Relaxed structures: W3VS6Se2

In W3VS6Se2, one S atom in 12 (next to 3 W) was replaced by P or As. All runs used one cell of 24 atoms, in which the atoms and the lattice relaxed.

W3VS6Se2 (Imm2), relaxed in r2SCAN+D3(BJ):
{"group": "Imm2", "cell": {"a": 3.202, "b": 24.811, "c": 5.545}, "sites": [["S", "4d", 0, 0.0606, 0.335], ["S", "4d", 0, 0.3114, 0.6699], ["S", "4d", 0, 0.4401, 0.3238], ["Se", "4d", 0, 0.1808, 0.6708], ["V", "2a", 0, 0, 0.6673], ["W", "2b", 0, 0.5, 0.6599], ["W", "4d", 0, 0.25, 0.337]]}

W3VS6Se2 (Imm2), relaxed in rVV10:
{"group": "Imm2", "cell": {"a": 3.251, "b": 25.019, "c": 5.629}, "sites": [["S", "4d", 0, 0.0611, 0.334], ["S", "4d", 0, 0.3118, 0.6706], ["S", "4d", 0, 0.4398, 0.3233], ["Se", "4d", 0, 0.1799, 0.6716], ["V", "2a", 0, 0, 0.6657], ["W", "2b", 0, 0.5, 0.6599], ["W", "4d", 0, 0.25, 0.3377]]}

P substituting for S (next to 3 W) in W3VS6Se2 (Imm2), 1 in 12, relaxed in r2SCAN+D3(BJ):
24
Lattice="3.2158 -0.0048 -5.5633 3.2158 0.0049 5.5632 -1.608 -12.299 -2.7925" pbc="T T T"
S 1.606 -10.816 -6.498
Se 1.608 -7.86 -4.624
S 1.608 -4.621 -4.612
S 0 -10.832 -3.782
S 3.216 -10.839 -3.779
W 3.216 -6.135 -3.698
S 3.222 -1.517 -3.71
V 3.211 -0.015 -1.858
S -0.013 -7.649 -1.831
S 3.229 -7.649 -1.831
Se 0 -4.43 -1.835
Se 3.215 -4.43 -1.835
S 1.608 -1.499 -0.975
S 4.824 -1.495 -0.982
S 1.609 -10.81 -0.935
W 1.608 -6.133 -0.899
W 4.824 -6.13 -0.9
P 1.608 -4.61 0.949
W 1.608 -0.004 0.885
W 4.824 -0.014 0.89
Se 1.608 -7.852 0.95
W 3.215 -6.13 1.865
S 3.209 -1.513 1.853
V 3.22 -0.01 3.704

P substituting for S (next to 3 W) in W3VS6Se2 (Imm2), 1 in 12, relaxed in rVV10:
24
Lattice="3.264 -0.0062 -5.6454 3.264 0.0062 5.6454 -1.632 -12.4304 -2.8366" pbc="T T T"
S 1.63 -10.92 -6.6
Se 1.632 -7.967 -4.69
S 1.632 -4.669 -4.681
S 0 -10.942 -3.841
S 3.264 -10.946 -3.839
W 3.267 -6.204 -3.754
S 3.27 -1.539 -3.767
S -0.013 -7.741 -1.858
S 3.277 -7.741 -1.858
Se 0.001 -4.463 -1.862
Se 3.263 -4.462 -1.862
V 3.262 -0.013 -1.891
S 1.634 -10.913 -0.955
S 1.632 -1.515 -0.99
S 4.896 -1.513 -0.997
W 1.632 -6.202 -0.909
W 4.896 -6.2 -0.913
W 1.632 0 0.901
W 4.896 -0.01 0.903
Se 1.632 -7.96 0.965
P 1.632 -4.652 0.963
W 3.261 -6.198 1.891
S 3.258 -1.533 1.879
V 3.266 -0.006 3.754

As substituting for S (next to 3 W) in W3VS6Se2 (Imm2), 1 in 12, relaxed in r2SCAN+D3(BJ):
24
Lattice="3.2166 -0.0154 -5.5624 3.2167 0.0154 5.5624 -1.6083 -12.3582 -2.8156" pbc="T T T"
S 1.607 -10.874 -6.511
Se 1.608 -7.928 -4.641
S 1.608 -4.673 -4.639
S 0 -10.885 -3.794
S 3.217 -10.888 -3.792
W 3.21 -6.196 -3.732
S 3.22 -1.514 -3.692
S -0.009 -7.699 -1.856
S 3.226 -7.699 -1.856
Se 0 -4.493 -1.861
Se 3.217 -4.493 -1.861
V 3.215 -0.014 -1.844
S 1.608 -1.493 -0.961
S 4.825 -1.492 -0.968
S 1.61 -10.857 -0.949
W 1.608 -6.191 -0.915
W 4.825 -6.186 -0.911
Se 1.608 -7.888 0.931
As 1.608 -4.455 0.921
W 1.609 0.002 0.898
W 4.825 -0.004 0.899
W 3.223 -6.18 1.83
S 3.213 -1.499 1.87
V 3.218 0.002 3.718

As substituting for S (next to 3 W) in W3VS6Se2 (Imm2), 1 in 12, relaxed in rVV10:
24
Lattice="3.2631 -0.0162 -5.6441 3.2631 0.0162 5.6441 -1.6315 -12.4964 -2.8582" pbc="T T T"
S 1.63 -10.983 -6.612
Se 1.632 -8.036 -4.704
S 1.632 -4.733 -4.708
S 0 -11 -3.852
S 3.263 -11.001 -3.851
W 3.267 -6.272 -3.784
S 3.266 -1.535 -3.748
W 0 -12.49 -1.945
S -0.006 -7.8 -1.881
S 3.27 -7.8 -1.881
Se 0 -4.529 -1.887
Se 3.263 -4.529 -1.887
V 3.263 -0.01 -1.877
S 1.633 -10.966 -0.968
S 1.631 -1.508 -0.977
S 4.895 -1.51 -0.983
W 1.632 -6.265 -0.921
W 4.895 -6.262 -0.931
Se 1.632 -8.006 0.945
As 1.632 -4.475 0.934
W 4.894 0 0.911
W 3.26 -6.256 1.86
S 3.26 -1.519 1.896
V 3.263 0.006 3.766
